Crystal record: Rb3KZn2Sn2 (Pm)

This crystal was modelled from Rb3KCd2Pb2 (Pm) by replacing Cd by Zn, then replacing Pb by Sn.

Method
We optimised the atoms and lattice with plane-wave HSE06 in VASP, keeping the symmetry. We then ran v2-sregTM (VASP) on the result. For comparison we relaxed it with r2SCAN (VASP) and the machine-learned potential PET-OMat-S.

Computing times, on virtual CPUs of a shared Intel Xeon server
Method | k-points | One run
HSE06 (VASP) | 3×3×3 | 8.4 min on 16 CPUs
r2SCAN (VASP) | 4×4×4 | 3.4 min on 8 CPUs
v2-sregTM (VASP) | 4×4×4 | 8.3 min on 2 CPUs
B1WC (VASP) | 2×2×2 | 3.4 min on 6 CPUs
PET-OMat-S | n/a | under 1 s on 1 CPU
One run is the wall time to compute the 8-atom cell from scratch, at fixed geometry with those k-points, plus any analysis of its bands, orbitals and charges, which differs between methods. Semilocal runs correct the energies, forces and stresses of HSE06 (VASP) for a coarse k-mesh, and a single run's time leaves them out.

v2-sregTM is a simplified and regularised form of Tao and Mo's meta-GGA. v2-sregTM typically makes a semiconductor's gap 0.9 eV too narrow. The HSE06 k-mesh is coarse, which can put its gap about 0.05 eV off.

Properties
Property | Method and value
Band gap (eV) | HSE06 gives 0.73, r2SCAN gives 0.59, v2-sregTM gives 0.44
Formation energy (eV/atom) | HSE06 gives −0.179, r2SCAN gives −0.238, PET-OMat-S gives −0.174
Volume per atom (Å³) | HSE06 gives 39.43, r2SCAN gives 38.49, PET-OMat-S gives 39.91
Bulk modulus (GPa) | PET-OMat-S gives 12
Harmonic-mean electron mass (m_e) | r2SCAN gives 0.933
Harmonic-mean hole mass (m_e) | r2SCAN gives 1.15

In HSE06 the gap is indirect. Local-orbital PBEsol in the program SIESTA disagrees on the harmonic-mean electron mass, giving 0.268 m_e. PBEsol in the program VASP disagrees on the harmonic-mean electron mass, giving 0.528 m_e.

Stability
At 0 K, PET-OMat-S finds no imaginary vibration in a supercell of 64 atoms.

Structure
Monoclinic, Pm (No. 6), with a = 6.947 Å, b = 6.636 Å, c = 7.163 Å, β = 107.2°
K 1b (0.280, 1/2, 0.307)
Rb 1a (0.995, 0, 0.000), 1a (0.651, 0, 0.331), 1b (0.941, 1/2, 0.641)
Zn 2c (0.469, 0.250, 0.816)
Sn 1a (0.230, 0, 0.573), 1b (0.699, 1/2, 0.066)